Orthorhombic Ni2PdIn3 from first principles

Ni2PdIn3 was modelled from Ni2AuIn3 (Cmmm; itself made from NiIn by substitution) by replacing Au by Pd.

How was it computed?
The geometry is from r2SCAN (VASP, 500 eV cutoff) under symmetry constraints. Values from PBEsol (GPAW), the machine-learned potential PET-OMat-S and LDA (VASP) follow a separate relaxation.

Computing times, on virtual CPUs of a shared Intel Xeon server
Method | k-points | One run
r2SCAN (VASP) | 7×7×8 | not given
PBEsol (GPAW) | 7×7×8 | 1.9 min on 6 CPUs
LDA (VASP) | 7×7×8 | not given
rSCAN (VASP) | 7×7×8 | not given
PET-OMat-S | n/a | under 1 s on 1 CPU
One run is the wall time to compute the 6-atom cell from scratch, at fixed geometry with those k-points, plus any analysis of its bands, orbitals and charges, which differs between methods.

The properties listed below are for a state with no moment on Ni. The density of states is a broadened average over interpolated bands, and can be 20% or more from the value at the Fermi level itself.

What does the calculation predict?
Property | r2SCAN | PBEsol | PET-OMat-S | LDA
Formation energy (eV/atom) | −0.320 | −0.308 | −0.276 | −0.322
Volume per atom (Å³) | 18.20 | 17.81 | 18.73 | 17.33
Bulk modulus (GPa) | n/a | n/a | 101 | n/a
Density of states at E_F (states/eV per atom) | 0.46 | 0.48 | n/a | 0.47

It has no band gap in r2SCAN.

What is known of its stability?
At 0 K, PET-OMat-S finds no imaginary vibration in a supercell of 48 atoms.

Where are the atoms?
data_Ni2PdIn3
_symmetry_space_group_name_H-M 'Cmmm'
_symmetry_Int_Tables_number 65
_cell_length_a 5.418
_cell_length_b 9.227
_cell_length_c 4.369
_cell_angle_alpha 90
_cell_angle_beta 90
_cell_angle_gamma 90
loop_
_atom_site_label
_atom_site_fract_x
_atom_site_fract_y
_atom_site_fract_z
Ni1 0.25 0.25 0
In1 0 0.3194 0.5
In2 0 0 0
Pd1 0 0.5 0